Relaxed structures: RbKZnSn

Biaxial strain was applied to RbKZnSn in the (001) plane. Positive strain is tensile. Indices refer to the conventional cell of the ordered crystal (P21/m). The atoms and the rest of the lattice relaxed, so that the only stress is the imposed one.

RbKZnSn (P21/m), relaxed in HSE06 (our DFT code):
{"group": "P2_1/m", "cell": {"a": 6.797, "b": 6.499, "c": 7.24, "beta": 106.73}, "sites": [["K", "2e", 0.1908, 0.25, 0.5085], ["Rb", "2e", 0.4615, 0.75, 0.8206], ["Sn", "2e", 0.2296, 0.75, 0.2547], ["Zn", "2a", 0, 0, 0]]}

RbKZnSn (P21/m), relaxed in PBEsol (our DFT code):
{"group": "P2_1/m", "cell": {"a": 6.657, "b": 6.375, "c": 7.11, "beta": 106.98}, "sites": [["K", "2e", 0.188, 0.25, 0.5043], ["Rb", "2e", 0.4633, 0.75, 0.8246], ["Sn", "2e", 0.2337, 0.75, 0.2589], ["Zn", "2a", 0, 0, 0]]}

RbKZnSn (P21/m), relaxed in r2SCAN (our DFT code):
{"group": "P2_1/m", "cell": {"a": 6.682, "b": 6.465, "c": 7.244, "beta": 107.21}, "sites": [["K", "2e", 0.1928, 0.25, 0.5012], ["Rb", "2e", 0.4602, 0.75, 0.8246], ["Sn", "2e", 0.2253, 0.75, 0.2566], ["Zn", "2a", 0, 0, 0]]}

RbKZnSn (P21/m), relaxed in r2SCAN+D3(BJ)-ATM (our DFT code):
{"group": "P2_1/m", "cell": {"a": 6.62, "b": 6.392, "c": 7.201, "beta": 107.02}, "sites": [["K", "2e", 0.1936, 0.25, 0.5024], ["Rb", "2e", 0.4581, 0.75, 0.824], ["Sn", "2e", 0.2272, 0.75, 0.2587], ["Zn", "2a", 0, 0, 0]]}

RbKZnSn (P21/m), relaxed in LDA (CP2K):
{"group": "P2_1/m", "cell": {"a": 6.493, "b": 6.25, "c": 7.003, "beta": 107.07}, "sites": [["K", "2e", 0.1884, 0.25, 0.5014], ["Rb", "2e", 0.4617, 0.75, 0.826], ["Sn", "2e", 0.2342, 0.75, 0.2624], ["Zn", "2a", 0, 0, 0]]}

RbKZnSn (P21/m), +1.2% biaxial strain in the (001) plane, relaxed in HSE06 (our DFT code):
{"group": "P2_1/m", "cell": {"a": 6.88, "b": 6.575, "c": 7.149, "beta": 107.01}, "sites": [["K", "2e", 0.1868, 0.25, 0.5099], ["Rb", "2e", 0.4674, 0.75, 0.8203], ["Sn", "2e", 0.2313, 0.75, 0.2532], ["Zn", "2a", 0, 0, 0]]}

RbKZnSn (P21/m), +1.2% biaxial strain in the (001) plane, relaxed in PBEsol (our DFT code):
{"group": "P2_1/m", "cell": {"a": 6.737, "b": 6.452, "c": 7.019, "beta": 107.29}, "sites": [["K", "2e", 0.184, 0.25, 0.5054], ["Rb", "2e", 0.4697, 0.75, 0.8246], ["Sn", "2e", 0.2353, 0.75, 0.2575], ["Zn", "2a", 0, 0, 0]]}

RbKZnSn (P21/m), +1.2% biaxial strain in the (001) plane, relaxed in r2SCAN (our DFT code):
{"group": "P2_1/m", "cell": {"a": 6.761, "b": 6.544, "c": 7.147, "beta": 107.51}, "sites": [["K", "2e", 0.1886, 0.25, 0.502], ["Rb", "2e", 0.4668, 0.75, 0.8248], ["Sn", "2e", 0.2276, 0.75, 0.2553], ["Zn", "2a", 0, 0, 0]]}

RbKZnSn (P21/m), +1.2% biaxial strain in the (001) plane, relaxed in r2SCAN+D3(BJ)-ATM (our DFT code):
{"group": "P2_1/m", "cell": {"a": 6.702, "b": 6.469, "c": 7.102, "beta": 107.31}, "sites": [["K", "2e", 0.1895, 0.25, 0.5033], ["Rb", "2e", 0.465, 0.75, 0.8244], ["Sn", "2e", 0.2295, 0.75, 0.2575], ["Zn", "2a", 0, 0, 0]]}

RbKZnSn (P21/m), +2.4% biaxial strain in the (001) plane, relaxed in HSE06 (our DFT code):
{"group": "P2_1/m", "cell": {"a": 6.961, "b": 6.653, "c": 7.066, "beta": 107.29}, "sites": [["K", "2e", 0.1824, 0.25, 0.5111], ["Rb", "2e", 0.4731, 0.75, 0.8199], ["Sn", "2e", 0.2325, 0.75, 0.2513], ["Zn", "2a", 0, 0, 0]]}

RbKZnSn (P21/m), +2.4% biaxial strain in the (001) plane, relaxed in PBEsol (our DFT code):
{"group": "P2_1/m", "cell": {"a": 6.817, "b": 6.529, "c": 6.936, "beta": 107.59}, "sites": [["K", "2e", 0.1798, 0.25, 0.5066], ["Rb", "2e", 0.4761, 0.75, 0.8246], ["Sn", "2e", 0.2366, 0.75, 0.2557], ["Zn", "2a", 0, 0, 0]]}

RbKZnSn (P21/m), +2.4% biaxial strain in the (001) plane, relaxed in r2SCAN (our DFT code):
{"group": "P2_1/m", "cell": {"a": 6.841, "b": 6.621, "c": 7.057, "beta": 107.81}, "sites": [["K", "2e", 0.1841, 0.25, 0.5029], ["Rb", "2e", 0.4735, 0.75, 0.8249], ["Sn", "2e", 0.2294, 0.75, 0.2535], ["Zn", "2a", 0, 0, 0]]}

RbKZnSn (P21/m), +2.4% biaxial strain in the (001) plane, relaxed in r2SCAN+D3(BJ)-ATM (our DFT code):
{"group": "P2_1/m", "cell": {"a": 6.781, "b": 6.546, "c": 7.013, "beta": 107.6}, "sites": [["K", "2e", 0.1853, 0.25, 0.5042], ["Rb", "2e", 0.4719, 0.75, 0.8248], ["Sn", "2e", 0.2313, 0.75, 0.2559], ["Zn", "2a", 0, 0, 0]]}

RbKZnSn (P21/m), +3.6% biaxial strain in the (001) plane, relaxed in HSE06 (our DFT code):
{"group": "P2_1/m", "cell": {"a": 6.99, "b": 6.731, "c": 7.043, "beta": 107.58}, "sites": [["K", "2e", 0.4879, 0.25, 0.8222], ["Rb", "2e", 0.1806, 0.75, 0.5213], ["Sn", "2e", 0.249, 0.25, 0.2334], ["Zn", "2a", 0, 0, 0]]}

RbKZnSn (P21/m), +3.6% biaxial strain in the (001) plane, relaxed in PBEsol (our DFT code):
{"group": "P2_1/m", "cell": {"a": 6.859, "b": 6.605, "c": 6.897, "beta": 107.9}, "sites": [["K", "2e", 0.4924, 0.25, 0.8247], ["Rb", "2e", 0.1755, 0.75, 0.5176], ["Sn", "2e", 0.2534, 0.25, 0.2377], ["Zn", "2a", 0, 0, 0]]}

RbKZnSn (P21/m), +3.6% biaxial strain in the (001) plane, relaxed in r2SCAN (our DFT code):
{"group": "P2_1/m", "cell": {"a": 6.922, "b": 6.699, "c": 6.974, "beta": 108.1}, "sites": [["K", "2e", 0.1792, 0.25, 0.5038], ["Rb", "2e", 0.4802, 0.75, 0.8248], ["Sn", "2e", 0.2309, 0.75, 0.2512], ["Zn", "2a", 0, 0, 0]]}

RbKZnSn (P21/m), +3.6% biaxial strain in the (001) plane, relaxed in r2SCAN+D3(BJ)-ATM (our DFT code):
{"group": "P2_1/m", "cell": {"a": 6.86, "b": 6.622, "c": 6.929, "beta": 107.9}, "sites": [["K", "2e", 0.1809, 0.25, 0.5053], ["Rb", "2e", 0.4785, 0.75, 0.825], ["Sn", "2e", 0.2328, 0.75, 0.2538], ["Zn", "2a", 0, 0, 0]]}

RbKZnSn (P21/m), +3.6% biaxial strain in the (001) plane, relaxed in LDA (CP2K):
{"group": "P2_1/m", "cell": {"a": 6.727, "b": 6.475, "c": 6.749, "beta": 108.06}, "sites": [["K", "2e", 0.1763, 0.25, 0.5039], ["Rb", "2e", 0.4825, 0.75, 0.8278], ["Sn", "2e", 0.239, 0.75, 0.2576], ["Zn", "2a", 0, 0, 0]]}

RbKZnSn (P21/m), +3.6% biaxial strain in the (001) plane, other dimensions held, relaxed in HSE06 (our DFT code):
{"group": "P2_1/m", "cell": {"a": 7.043, "b": 6.731, "c": 7.262, "beta": 107.3}, "sites": [["K", "2e", 0.1833, 0.25, 0.5085], ["Rb", "2e", 0.4712, 0.75, 0.8201], ["Sn", "2e", 0.227, 0.75, 0.2476], ["Zn", "2a", 0, 0, 0]]}

RbKZnSn (P21/m), +3.6% biaxial strain in the (001) plane, other dimensions held, relaxed in PBEsol (our DFT code):
{"group": "P2_1/m", "cell": {"a": 6.897, "b": 6.605, "c": 7.132, "beta": 107.55}, "sites": [["K", "2e", 0.1812, 0.25, 0.5036], ["Rb", "2e", 0.4737, 0.75, 0.8244], ["Sn", "2e", 0.2308, 0.75, 0.2515], ["Zn", "2a", 0, 0, 0]]}

RbKZnSn (P21/m), +3.6% biaxial strain in the (001) plane, other dimensions held, relaxed in r2SCAN (our DFT code):
{"group": "P2_1/m", "cell": {"a": 6.922, "b": 6.699, "c": 7.266, "beta": 107.79}, "sites": [["K", "2e", 0.1857, 0.25, 0.4998], ["Rb", "2e", 0.4709, 0.75, 0.8251], ["Sn", "2e", 0.2232, 0.75, 0.2494], ["Zn", "2a", 0, 0, 0]]}

RbKZnSn (P21/m), +3.6% biaxial strain in the (001) plane, other dimensions held, relaxed in r2SCAN+D3(BJ)-ATM (our DFT code):
{"group": "P2_1/m", "cell": {"a": 6.861, "b": 6.622, "c": 7.222, "beta": 107.6}, "sites": [["K", "2e", 0.1872, 0.25, 0.5013], ["Rb", "2e", 0.4689, 0.75, 0.8247], ["Sn", "2e", 0.2252, 0.75, 0.2518], ["Zn", "2a", 0, 0, 0]]}
